Monoclinic Pd4Ni2SnGe2 from first principles

This crystal was derived from Pd4Ni2Ge3 (Amm2; itself made from Pd2Ge by substitution) by replacing 33.3% of the Ge by Sn in an ordered pattern.

Method
Structure relaxed by r2SCAN in the program VASP. Relaxed separately: PBEsol (VASP) and the machine-learned potential MACE-MPA-0.

Computing times, on virtual CPUs of a shared Intel Xeon server
Method | k-points | One run
r2SCAN (VASP) | 8×5×5 | not given
r2SCAN (GPAW) | 8×5×5 | 8.4 min on 8 CPUs
PBEsol (VASP) | 8×5×5 | not given
TPSS (VASP) | 8×5×5 | not given
MACE-MPA-0 | n/a | under 1 s on 1 CPU
One run is the wall time to compute the 9-atom cell from scratch, at fixed geometry with those k-points, plus any analysis of its bands, orbitals and charges, which differs between methods.

The properties listed below are for a state with no moment on Ni. The density of states is a broadened average over interpolated bands, and can be 20% or more from the value at the Fermi level itself.

Structure
The crystal is monoclinic (Pm). Its primitive cell in extended XYZ format, in Å:
9
Lattice="3.5684 0 0 0 5.6092 3.33 0 -5.5933 3.3031" pbc="T T T"
Ni 0 4.181 4.104
Ni 0 1.35 0.915
Sn 0 -1.912 3.266
Ge 0 1.918 3.273
Ge 1.784 0.002 0.097
Pd 1.784 3.314 2.127
Pd 1.784 2.219 5.193
Pd 1.784 0.142 2.609
Pd 0 0.053 4.975

Stability
At 0 K, MACE-MPA-0 finds no imaginary vibration in a supercell of 72 atoms.

Properties
Formation energy (eV/atom): r2SCAN gives −0.420, PBEsol gives −0.478, MACE-MPA-0 gives −0.445
Volume per atom (Å³): r2SCAN gives 14.73, PBEsol gives 14.44, MACE-MPA-0 gives 15.11
Bulk modulus (GPa): MACE-MPA-0 gives 143
Density of states within 0.4 eV of E_F (states/eV per atom): r2SCAN gives 0.29, PBEsol gives 0.30

It has no band gap in r2SCAN, and the states at the Fermi level are mainly Pd d and Ni d.